Computed properties of TiV5C4N2 (C2)

TiV5C4N2 was built from Ti3C2N (Immm) by replacing 83.3% of the Ti by V in an ordered pattern.

We optimised the atoms and lattice with plane-wave r2SCAN, keeping the symmetry. For comparison we relaxed it with the hybrid HSE03 and PBEsol.

Computing times, on virtual CPUs of a shared AMD EPYC server
Method | k-points | One run
r2SCAN | 8×7×8 | 2.2 min on 1 CPU
PBEsol | 8×7×8 | 90 s on 1 CPU
r2SCAN (second run) | 8×7×8 | 95 s on 1 CPU
HSE03 | 8×7×8 | 84 s on 8 CPUs
One run is the wall time to compute the 12-atom cell from scratch, at fixed geometry with those k-points, plus any analysis of its bands, orbitals and charges, which differs between methods.

The formation energy's elemental references include diamond-cubic C. HSE03 tends to make a metal's bands too wide and its moments too large, so a GGA is often nearer to measurement. HSE03 is the screened hybrid HSE with about the range that was first printed for it, which is shorter than HSE06's. The density of states is a broadened average over interpolated bands, and can be 20% or more from the value at the Fermi level itself.

The crystal is monoclinic (C2). Its primitive cell in POSCAR format:
TiV5C4N2
1.0
2.9383 4.1553 0
2.9395 -4.1562 0
1.4691 2.0776 -4.4176
C N V Ti
4 2 5 1
Direct
0.9198 0.7484 0.6666
0.4136 0.2516 0.6666
0.5829 0.748 0.3294
0.0877 0.252 0.3294
0.2469 0.7468 0.0016
0.7515 0.2532 0.0016
0.9936 0 0.0128
0.5063 0.5 0.9873
0.8343 0.5 0.3314
0.3212 0 0.3577
0.1806 0.5 0.6388
0.6616 0 0.6768

Property | r2SCAN | HSE03 | PBEsol
Formation energy (eV/atom) | −0.885 | n/a | −0.843
Volume per atom (Å³) | 8.99 | 8.80 | 8.81
Bulk modulus (GPa) | n/a | n/a | 316
Density of states within 0.4 eV of E_F (states/eV per atom) | 0.56 | 0.43 | 0.57
Shear modulus (GPa) | n/a | n/a | 212
Debye temperature from elasticity (K) | n/a | n/a | 952

It has no band gap in r2SCAN, and the states at the Fermi level are mainly V d. It has none in HSE03 either.

At 0 K, r2SCAN finds a vibration that is very soft or unstable, though PBEsol finds no imaginary vibration at the zone centre. Its r2SCAN energy of mixing from Ti3C2N and V3C2N in the Immm structure is +3 meV/atom.